Relaxed structures: Ta6Cr5Mn

Films of Ta6Cr5Mn with (001) faces were cut to different thicknesses. Each has the bulk's composition, and bare surfaces. Indices refer to the conventional cell of the ordered crystal (Immm). On the cubic axes of the simpler crystal in which Cr and Mn aren't told apart, (001) is of the type {110}. The in-plane lattice was held at the bulk's, and all atoms relaxed.

Ta6Cr5Mn (Immm), relaxed in PBEsol:
{"group": "Immm", "cell": {"a": 4.324, "b": 6.111, "c": 12.959}, "sites": [["Cr", "2b", 0, 0.5, 0.5], ["Cr", "4i", 0, 0, 0.1664], ["Cr", "4j", 0, 0.5, 0.1666], ["Mn", "2c", 0, 0, 0.5], ["Ta", "4g", 0, 0.2509, 0], ["Ta", "8l", 0, 0.2495, 0.3339]]}

Ta6Cr5Mn (Immm), relaxed in r2SCAN+rVV10:
{"group": "Immm", "cell": {"a": 4.341, "b": 6.131, "c": 12.997}, "sites": [["Cr", "2b", 0, 0.5, 0.5], ["Cr", "4i", 0, 0, 0.1664], ["Cr", "4j", 0, 0.5, 0.1666], ["Mn", "2c", 0, 0, 0.5], ["Ta", "4g", 0, 0.2511, 0], ["Ta", "8l", 0, 0.2494, 0.334]]}

The (001) surface of Ta6Cr5Mn (Immm), 6.5 Å film, spin-polarized, relaxed in r2SCAN:
12
Lattice="6.1466 0 0 0 4.3533 0 0 0 17.3166" pbc="T T F"
Ta 1.55 0 6.445
Ta 4.597 0 6.445
Cr 0 2.177 6.542
Cr 3.073 2.177 6.561
Mn 0 0 8.658
Cr 3.073 0 8.658
Ta 1.531 2.177 8.658
Ta 4.615 2.177 8.658
Cr 0 2.177 10.774
Cr 3.073 2.177 10.756
Ta 1.55 0 10.871
Ta 4.597 0 10.871

The (001) surface of Ta6Cr5Mn (Immm), 6.5 Å film, spin-polarized, relaxed in PBEsol:
12
Lattice="6.1105 0 0 0 4.3237 0 0 0 17.3166" pbc="T T F"
Ta 1.525 0 6.512
Ta 4.586 0 6.512
Cr 0 2.162 6.589
Cr 3.055 2.162 6.592
Mn 0 0 8.658
Cr 3.055 0 8.658
Ta 1.521 2.162 8.658
Ta 4.589 2.162 8.658
Cr 0 2.162 10.728
Cr 3.055 2.162 10.724
Ta 1.525 0 10.805
Ta 4.586 0 10.805

The (001) surface of Ta6Cr5Mn (Immm), 6.5 Å film, spin-polarized, relaxed in r2SCAN+rVV10:
12
Lattice="6.1312 0 0 0 4.341 0 0 0 17.3166" pbc="T T F"
Ta 1.543 0 6.449
Ta 4.589 0 6.449
Cr 0 2.17 6.547
Cr 3.066 2.17 6.564
Mn 0 0 8.658
Cr 3.066 0 8.658
Ta 1.526 2.17 8.658
Ta 4.605 2.17 8.658
Cr 0 2.17 10.769
Cr 3.066 2.17 10.753
Ta 1.543 0 10.867
Ta 4.589 0 10.867

The (001) surface of Ta6Cr5Mn (Immm), 13.0 Å film, relaxed in r2SCAN:
24
Lattice="6.1466 0 0 0 4.3533 0 0 0 23.7958" pbc="T T F"
Ta 1.533 0 6.513
Ta 4.614 0 6.513
Cr 0 2.177 6.538
Cr 3.073 2.177 6.556
Mn 0 0 8.611
Cr 3.073 0 8.618
Ta 1.53 2.177 8.637
Ta 4.617 2.177 8.637
Ta 1.535 0 10.811
Ta 4.611 0 10.811
Cr 0 2.177 10.811
Cr 3.073 2.177 10.81
Cr 0 0 12.986
Cr 3.073 0 12.985
Ta 1.538 2.177 12.985
Ta 4.609 2.177 12.985
Ta 1.544 0 15.159
Ta 4.603 0 15.159
Cr 0 2.177 15.178
Mn 3.073 2.177 15.185
Cr 0 0 17.24
Cr 3.073 0 17.258
Ta 1.54 2.177 17.283
Ta 4.606 2.177 17.283

The (001) surface of Ta6Cr5Mn (Immm), 13.0 Å film, relaxed in PBEsol:
24
Lattice="6.1105 0 0 0 4.3237 0 0 0 23.7958" pbc="T T F"
Ta 1.522 0 6.534
Ta 4.588 0 6.534
Cr 0 2.162 6.593
Cr 3.055 2.162 6.608
Mn 0 0 8.629
Cr 3.055 0 8.636
Ta 1.522 2.162 8.659
Ta 4.589 2.162 8.659
Ta 1.527 0 10.817
Ta 4.584 0 10.817
Cr 0 2.162 10.818
Cr 3.055 2.162 10.817
Cr 0 0 12.979
Cr 3.055 0 12.978
Ta 1.529 2.162 12.979
Ta 4.582 2.162 12.979
Ta 1.534 0 15.137
Ta 4.577 0 15.137
Cr 0 2.162 15.16
Mn 3.055 2.162 15.167
Cr 0 0 17.187
Cr 3.055 0 17.203
Ta 1.533 2.162 17.261
Ta 4.577 2.162 17.261

The (001) surface of Ta6Cr5Mn (Immm), 13.0 Å film, relaxed in r2SCAN+rVV10:
24
Lattice="6.1312 0 0 0 4.341 0 0 0 23.7958" pbc="T T F"
Ta 1.528 0 6.521
Ta 4.603 0 6.521
Cr 0 2.17 6.548
Cr 3.066 2.17 6.565
Mn 0 0 8.621
Cr 3.066 0 8.626
Ta 1.526 2.17 8.646
Ta 4.606 2.17 8.646
Ta 1.531 0 10.813
Ta 4.6 0 10.813
Cr 0 2.17 10.814
Cr 3.066 2.17 10.813
Cr 0 0 12.983
Cr 3.066 0 12.982
Ta 1.534 2.17 12.982
Ta 4.597 2.17 12.982
Ta 1.54 0 15.15
Ta 4.591 0 15.15
Cr 0 2.17 15.17
Mn 3.066 2.17 15.174
Cr 0 0 17.231
Cr 3.066 0 17.248
Ta 1.537 2.17 17.275
Ta 4.594 2.17 17.275

The (001) surface of Ta6Cr5Mn (Immm), 19.4 Å film, relaxed in r2SCAN:
36
Lattice="6.1466 0 0 0 4.3533 0 0 0 30.2751" pbc="T T F"
Ta 1.533 0 6.488
Ta 4.614 0 6.488
Cr 0 2.177 6.515
Cr 3.073 2.177 6.529
Mn 0 0 8.59
Cr 3.073 0 8.596
Ta 1.53 2.177 8.614
Ta 4.617 2.177 8.614
Ta 1.535 0 10.785
Ta 4.611 0 10.785
Cr 0 2.177 10.784
Cr 3.073 2.177 10.786
Cr 0 0 12.963
Cr 3.073 0 12.959
Ta 1.54 2.177 12.968
Ta 4.607 2.177 12.968
Ta 1.543 0 15.138
Ta 4.604 0 15.138
Cr 0 2.177 15.138
Mn 3.073 2.177 15.138
Cr 0 0 17.312
Cr 3.073 0 17.316
Ta 1.54 2.177 17.307
Ta 4.607 2.177 17.307
Ta 1.535 0 19.49
Ta 4.611 0 19.49
Cr 0 2.177 19.491
Cr 3.073 2.177 19.489
Mn 0 0 21.685
Cr 3.073 0 21.679
Ta 1.53 2.177 21.661
Ta 4.617 2.177 21.661
Cr 3.073 2.177 23.746
Ta 1.533 0 23.787
Ta 4.614 0 23.787
Cr 0 2.177 23.76

The (001) surface of Ta6Cr5Mn (Immm), 19.4 Å film, relaxed in PBEsol:
36
Lattice="6.1105 0 0 0 4.3237 0 0 0 30.2751" pbc="T T F"
Ta 1.522 0 6.529
Ta 4.588 0 6.529
Cr 0 2.162 6.588
Cr 3.055 2.162 6.602
Mn 0 0 8.629
Cr 3.055 0 8.636
Ta 1.522 2.162 8.656
Ta 4.589 2.162 8.656
Ta 1.527 0 10.813
Ta 4.584 0 10.813
Cr 0 2.162 10.811
Cr 3.055 2.162 10.813
Cr 0 0 12.977
Cr 3.055 0 12.975
Ta 1.53 2.162 12.981
Ta 4.58 2.162 12.981
Ta 1.533 0 15.138
Ta 4.578 0 15.138
Cr 0 2.162 15.138
Mn 3.055 2.162 15.138
Cr 0 0 17.298
Cr 3.055 0 17.3
Ta 1.53 2.162 17.294
Ta 4.58 2.162 17.294
Ta 1.527 0 19.462
Ta 4.584 0 19.462
Cr 0 2.162 19.464
Cr 3.055 2.162 19.462
Mn 0 0 21.646
Cr 3.055 0 21.639
Ta 1.522 2.162 21.619
Ta 4.589 2.162 21.619
Ta 1.522 0 23.746
Ta 4.588 0 23.746
Cr 0 2.162 23.687
Cr 3.055 2.162 23.673

The (001) surface of Ta6Cr5Mn (Immm), 19.4 Å film, relaxed in r2SCAN+rVV10:
36
Lattice="6.1312 0 0 0 4.341 0 0 0 30.2751" pbc="T T F"
Ta 1.529 0 6.505
Ta 4.602 0 6.505
Cr 0 2.17 6.534
Cr 3.066 2.17 6.548
Mn 0 0 8.608
Cr 3.066 0 8.614
Ta 1.526 2.17 8.631
Ta 4.605 2.17 8.631
Ta 1.531 0 10.797
Ta 4.6 0 10.797
Cr 0 2.17 10.796
Cr 3.066 2.17 10.798
Cr 0 0 12.969
Cr 3.066 0 12.965
Ta 1.536 2.17 12.974
Ta 4.595 2.17 12.974
Ta 1.539 0 15.138
Ta 4.592 0 15.138
Cr 0 2.17 15.138
Mn 3.066 2.17 15.138
Cr 0 0 17.306
Cr 3.066 0 17.31
Ta 1.536 2.17 17.301
Ta 4.595 2.17 17.301
Ta 1.531 0 19.478
Ta 4.6 0 19.478
Cr 0 2.17 19.479
Cr 3.066 2.17 19.477
Ta 1.526 2.17 21.644
Ta 4.605 2.17 21.644
Mn 0 0 21.667
Cr 3.066 0 21.661
Cr 0 2.17 23.741
Cr 3.066 2.17 23.728
Ta 1.529 0 23.77
Ta 4.602 0 23.77
